Relaxed structures: HfSeTe

One point defect at a time was put into HfSeTe: Te vacancy; Hf interstitial; H interstitial. The perfect cell has 36 atoms. Its lattice was held, and the atoms relaxed.

A neutral Te vacancy in HfSeTe (C2/m), 36-atom cell, relaxed in r2SCAN+D3(BJ):
35
Lattice="4.5677 -5.8072 5.9307 -4.5677 -5.8072 -5.9307 9.9358 -5.8072 -6.3077" pbc="T T T"
Hf 7.219 -13.805 -7.874
Se 1.546 -9.69 -7.941
Hf 7.219 -9.424 -7.874
Hf -0.296 -7.796 -7.541
Te 4.91 -7.83 -7.454
Te 7.671 -13.509 -5.054
Te 7.671 -9.72 -5.054
Te 7.706 -5.807 -5.028
Te 0.448 -7.743 -4.8
Hf 5.605 -7.751 -4.628
Se 11.016 -11.614 -4.533
Se 11.041 -15.464 -4.433
Se 11.041 -7.765 -4.433
Hf -1.683 -5.807 -4.427
Hf 5.665 -11.614 -4.262
Se 3.849 -9.746 -4.294
Se 3.799 -5.807 -4.329
Se 6.114 -7.732 -2.01
Hf 11.516 -11.614 -1.907
Se -1.011 -9.794 -1.875
Se 6.158 -11.614 -1.826
Se -1.255 -5.807 -1.786
Hf 4.316 -5.807 -1.726
Hf 4.271 -9.626 -1.61
Te 9.478 -9.591 -1.523
Te 2.161 -7.736 -1.355
Te 2.161 -3.878 -1.355
Te 2.201 -11.614 -1.286
Te 5.016 -9.679 1.131
Te 5.034 -5.807 1.104
Hf 10.173 -9.671 1.303
Hf 2.911 -7.69 1.407
Hf 2.911 -3.925 1.407
Se 8.417 -7.675 1.637
Se 3.557 -7.627 4.056

A neutral Te vacancy in HfSeTe (C2/m), 36-atom cell, relaxed in rVV10:
35
Lattice="4.546 -5.863 5.9583 -4.546 -5.863 -5.9583 9.9734 -5.863 -6.4024" pbc="T T T"
Hf 7.257 -13.931 -7.971
Se 1.621 -9.784 -7.994
Hf 7.257 -9.521 -7.971
Hf -0.265 -7.876 -7.598
Te 4.912 -7.908 -7.548
Te 7.73 -13.638 -5.116
Te 7.73 -9.814 -5.116
Te 7.77 -5.863 -5.09
Te 0.502 -7.817 -4.83
Hf 5.633 -7.827 -4.686
Se 11.015 -11.726 -4.634
Se 11.035 -15.615 -4.535
Se 11.035 -7.837 -4.535
Hf -1.67 -5.863 -4.457
Se 3.84 -9.837 -4.365
Se 3.791 -5.863 -4.392
Hf 5.686 -11.726 -4.322
Hf 11.522 -11.726 -1.967
Se 6.167 -7.806 -2.036
Se 6.204 -11.726 -1.856
Se -0.98 -9.885 -1.868
Se -0.98 -1.841 -1.868
Se -1.21 -5.863 -1.784
Hf 4.339 -5.863 -1.76
Hf 4.281 -9.713 -1.64
Te 9.458 -9.681 -1.589
Te 2.14 -7.808 -1.391
Te 2.14 -3.918 -1.391
Te 2.182 -11.726 -1.323
Te 5.048 -9.772 1.129
Te 5.066 -5.863 1.112
Hf 10.179 -9.762 1.272
Hf 2.905 -7.761 1.402
Hf 2.905 -3.965 1.402
Se 8.386 -7.752 1.593

A neutral Hf interstitial in HfSeTe (C2/m), 36-atom cell, relaxed in r2SCAN+D3(BJ):
{"group": "C2/m", "cell": {"a": 14.972, "b": 11.614, "c": 13.364, "beta": 118.71}, "sites": [["Hf", "2b", 0, 0.5, 0], ["Hf", "4i", 0.2425, 0.5, 0.1254], ["Hf", "4i", 0.2499, 0.5, 0.6239], ["Hf", "8j", 0.2489, 0.1617, 0.1387], ["Hf", "8j", 0.2497, 0.3298, 0.3708], ["Se", "4i", 0.1261, 0.5, 0.2293], ["Se", "4i", 0.1321, 0.5, 0.7266], ["Se", "8j", 0.131, 0.1646, 0.2323], ["Se", "8j", 0.1386, 0.1644, 0.7339], ["Te", "4i", 0.1158, 0, 0.472], ["Te", "4i", 0.1171, 0, 0.969], ["Te", "8j", 0.1128, 0.3323, 0.4672], ["Te", "8j", 0.1131, 0.3234, 0.9606]]}

A neutral Hf interstitial in HfSeTe (C2/m), 36-atom cell, relaxed in rVV10:
{"group": "C2/m", "cell": {"a": 14.989, "b": 11.726, "c": 13.5, "beta": 118.95}, "sites": [["Hf", "2b", 0, 0.5, 0], ["Hf", "4i", 0.2458, 0.5, 0.1283], ["Hf", "4i", 0.2498, 0, 0.3774], ["Hf", "8j", 0.2485, 0.161, 0.1408], ["Hf", "8j", 0.2491, 0.1706, 0.6276], ["Se", "4i", 0.1257, 0.5, 0.2301], ["Se", "4i", 0.129, 0.5, 0.7243], ["Se", "8j", 0.1279, 0.1651, 0.2319], ["Se", "8j", 0.1346, 0.1653, 0.7313], ["Te", "4i", 0.1118, 0, 0.4695], ["Te", "4i", 0.1142, 0, 0.9685], ["Te", "8j", 0.1097, 0.3329, 0.4651], ["Te", "8j", 0.1131, 0.3229, 0.9605]]}

A neutral H interstitial in HfSeTe (C2/m), 36-atom cell, relaxed in r2SCAN+D3(BJ):
37
Lattice="4.5677 -5.8072 5.9307 -4.5677 -5.8072 -5.9307 9.9358 -5.8072 -6.3077" pbc="T T T"
Se 1.553 -9.703 -7.998
Hf 6.986 -13.557 -7.837
Hf 6.986 -9.696 -7.831
Hf -0.224 -7.753 -7.667
Te 4.872 -11.626 -7.472
Te 4.868 -7.76 -7.472
Te 7.709 -5.817 -5.052
Te 7.713 -13.566 -5.043
Te 7.715 -9.686 -5.041
Te 0.467 -7.759 -4.862
Hf 5.605 -11.626 -4.679
Hf 5.596 -7.759 -4.68
Se 11.059 -15.506 -4.516
Se 11.06 -11.629 -4.541
Se 11.058 -7.745 -4.521
Hf -1.637 -5.819 -4.476
Se 3.804 -9.694 -4.339
Se 3.787 -5.819 -4.338
Se 6.135 -11.626 -2.064
Se 6.121 -7.735 -2.066
Hf 11.533 -11.625 -1.902
Se -1.157 -9.694 -1.852
Se -1.144 -5.82 -1.859
Hf 4.32 -5.81 -1.751
Se -1.153 -1.944 -1.842
Hf 4.358 -9.69 -1.738
H 2.328 -5.903 -1.56
Te 9.434 -9.686 -1.544
Te 2.211 -11.618 -1.358
Te 2.131 -7.874 -1.332
Te 2.152 -3.787 -1.341
Te 5.036 -9.684 1.071
Te 5.005 -5.821 1.051
Hf 10.162 -9.684 1.248
Hf 2.923 -7.764 1.507
Hf 2.919 -3.877 1.487
Se 8.37 -7.749 1.59

A neutral H interstitial in HfSeTe (C2/m), 36-atom cell, relaxed in rVV10:
37
Lattice="4.546 -5.863 5.9583 -4.546 -5.863 -5.9583 9.9734 -5.863 -6.4024" pbc="T T T"
Se 1.621 -9.79 -8.054
Hf 7.029 -13.684 -7.935
Hf 7.027 -9.789 -7.922
Hf -0.193 -7.824 -7.728
Te 4.877 -11.737 -7.567
Te 4.872 -7.834 -7.567
Te 7.776 -13.694 -5.103
Te 7.778 -9.777 -5.1
Te 7.771 -5.87 -5.114
Te 0.522 -7.831 -4.89
Hf 5.633 -11.737 -4.741
Hf 5.622 -7.832 -4.744
Se 11.058 -15.655 -4.613
Se 11.061 -11.741 -4.643
Se 11.057 -7.815 -4.622
Hf -1.616 -5.873 -4.5
Se 3.797 -9.785 -4.406
Se 3.779 -5.872 -4.408
Se 6.185 -11.736 -2.092
Se 6.168 -7.804 -2.093
Hf 11.549 -11.732 -1.966
Se -1.123 -9.786 -1.848
Hf 4.38 -9.782 -1.773
Se -1.105 -5.875 -1.848
Hf 4.337 -5.857 -1.792
Se -1.115 -1.961 -1.829
Te 9.416 -9.778 -1.613
H 2.335 -6.025 -1.599
Te 2.186 -11.72 -1.39
Te 2.097 -7.976 -1.359
Te 2.133 -3.812 -1.378
Te 5.032 -5.877 1.049
Te 5.069 -9.775 1.072
Hf 10.166 -9.772 1.21
Hf 2.92 -7.839 1.52
Se 8.34 -7.82 1.548
Hf 2.913 -3.915 1.482
